Relaxed structures: Ru2PtGa3

Films of Ru2PtGa3 were cut with (110) or (101) faces. Each has the bulk's composition, and bare surfaces. Indices refer to the conventional cell of the ordered crystal (P4/mmm). On the cubic axes of the simpler crystal in which Ru and Pt aren't told apart, (110) is of the type {110} and (101) is of the type {310}. The in-plane lattice was held at the bulk's, and all atoms relaxed.

Ru2PtGa3 (P4/mmm), relaxed in r2SCAN+rVV10+SOC:
{"group": "P4/mmm", "cell": {"a": 3.037, "c": 8.918}, "sites": [["Ga", "1d", 0.5, 0.5, 0.5], ["Ga", "2h", 0.5, 0.5, 0.1803], ["Pt", "1a", 0, 0, 0], ["Ru", "2g", 0, 0, 0.3326]]}

The (110) surface of Ru2PtGa3 (P4/mmm), 8.6 Å film, relaxed in r2SCAN:
24
Lattice="8.9499 0 0 0 4.3093 0 0 0 19.4416" pbc="T T F"
Ga 1.539 0 6.381
Ga 7.411 0 6.381
Ga 4.475 0 6.499
Ru 2.997 2.155 6.55
Ru 5.953 2.155 6.55
Pt 0 2.155 6.589
Ga 1.595 2.155 8.602
Ga 4.475 2.155 8.647
Ga 7.355 2.155 8.602
Pt 0 0 8.741
Ru 2.964 0 8.688
Ru 5.985 0 8.688
Pt 0 2.155 10.7
Ga 1.595 0 10.84
Ga 4.475 0 10.795
Ga 7.355 0 10.84
Ru 2.964 2.155 10.754
Ru 5.985 2.155 10.754
Pt 0 0 12.853
Ru 2.997 0 12.892
Ru 5.953 0 12.892
Ga 4.475 2.155 12.942
Ga 1.539 2.155 13.06
Ga 7.411 2.155 13.06

The (110) surface of Ru2PtGa3 (P4/mmm), 8.6 Å film, relaxed in PBEsol:
24
Lattice="8.9265 0 0 0 4.2957 0 0 0 19.4416" pbc="T T F"
Ga 1.535 0 6.37
Ga 7.392 0 6.37
Ga 4.463 0 6.483
Pt 0 2.148 6.599
Ru 2.99 2.148 6.578
Ru 5.937 2.148 6.578
Ga 1.578 2.148 8.617
Ga 7.348 2.148 8.617
Pt 0 0 8.728
Ru 2.959 0 8.689
Ru 5.968 0 8.689
Ga 4.463 2.148 8.659
Pt 0 2.148 10.714
Ga 1.578 0 10.825
Ga 4.463 0 10.782
Ga 7.348 0 10.825
Ru 2.959 2.148 10.753
Ru 5.968 2.148 10.753
Pt 0 0 12.843
Ru 2.99 0 12.864
Ru 5.937 0 12.864
Ga 4.463 2.148 12.959
Ga 1.535 2.148 13.072
Ga 7.392 2.148 13.072

The (110) surface of Ru2PtGa3 (P4/mmm), 8.6 Å film, relaxed in r2SCAN+rVV10+SOC:
24
Lattice="8.9183 0 0 0 4.2952 0 0 0 19.4416" pbc="T T F"
Ga 1.529 0 6.381
Ga 7.389 0 6.381
Ga 4.459 0 6.497
Pt 0 2.148 6.605
Ru 2.984 2.148 6.557
Ru 5.935 2.148 6.557
Ga 1.588 2.148 8.612
Ga 7.331 2.148 8.612
Pt 0 0 8.739
Ru 2.955 0 8.686
Ru 5.963 0 8.686
Ga 4.459 2.148 8.651
Pt 0 2.148 10.702
Ga 1.588 0 10.83
Ga 4.459 0 10.791
Ga 7.331 0 10.83
Ru 2.955 2.148 10.755
Ru 5.963 2.148 10.755
Pt 0 0 12.837
Ru 2.984 0 12.884
Ru 5.935 0 12.884
Ga 4.459 2.148 12.945
Ga 1.529 2.148 13.06
Ga 7.389 2.148 13.06

The (101) surface of Ru2PtGa3 (P4/mmm), 8.6 Å film, relaxed in r2SCAN:
18
Lattice="9.4544 0 0 0 3.0472 0 0 0 20.6647" pbc="T T F"
Ru 5.633 0 6.717
Ga 0.794 1.524 6.661
Pt 8.4 0 7.433
Ga 3.796 1.524 7.448
Ru 1.908 0 8.278
Ga 6.473 1.524 8.437
Ga 0.049 1.524 9.342
Ru 4.656 0 9.494
Pt 7.495 0 10.332
Ga 2.768 1.524 10.332
Ru 0.88 0 11.171
Ga 5.487 1.524 11.323
Ga 8.517 1.524 12.228
Ru 3.627 0 12.387
Pt 6.59 0 13.232
Ga 1.74 1.524 13.217
Ru 9.357 0 13.948
Ga 4.742 1.524 14.004

The (101) surface of Ru2PtGa3 (P4/mmm), 8.6 Å film, relaxed in PBEsol:
18
Lattice="9.4291 0 0 0 3.0375 0 0 0 20.6647" pbc="T T F"
Ru 5.623 0 6.74
Ga 0.803 1.519 6.665
Pt 8.38 0 7.445
Ga 3.771 1.519 7.433
Ru 1.907 0 8.301
Ga 6.472 1.519 8.451
Ga 0.048 1.519 9.347
Ru 4.645 0 9.484
Pt 7.475 0 10.332
Ga 2.76 1.519 10.332
Ru 0.875 0 11.181
Ga 5.473 1.519 11.318
Ga 8.478 1.519 12.213
Ru 3.614 0 12.364
Pt 6.57 0 13.219
Ga 1.75 1.519 13.231
Ru 9.327 0 13.925
Ga 4.717 1.519 13.999

The (101) surface of Ru2PtGa3 (P4/mmm), 8.6 Å film, relaxed in r2SCAN+rVV10+SOC:
18
Lattice="9.4213 0 0 0 3.0372 0 0 0 20.6647" pbc="T T F"
Ru 5.623 0 6.715
Ga 0.793 1.519 6.664
Ga 3.781 1.519 7.447
Pt 8.37 0 7.453
Ru 1.899 0 8.289
Ga 6.452 1.519 8.443
Ga 0.047 1.519 9.348
Ru 4.639 0 9.488
Pt 7.469 0 10.332
Ga 2.758 1.519 10.332
Ru 0.876 0 11.177
Ga 5.469 1.519 11.317
Ga 8.486 1.519 12.221
Ru 3.616 0 12.376
Pt 6.567 0 13.211
Ga 1.735 1.519 13.218
Ru 9.314 0 13.95
Ga 4.723 1.519 14.001
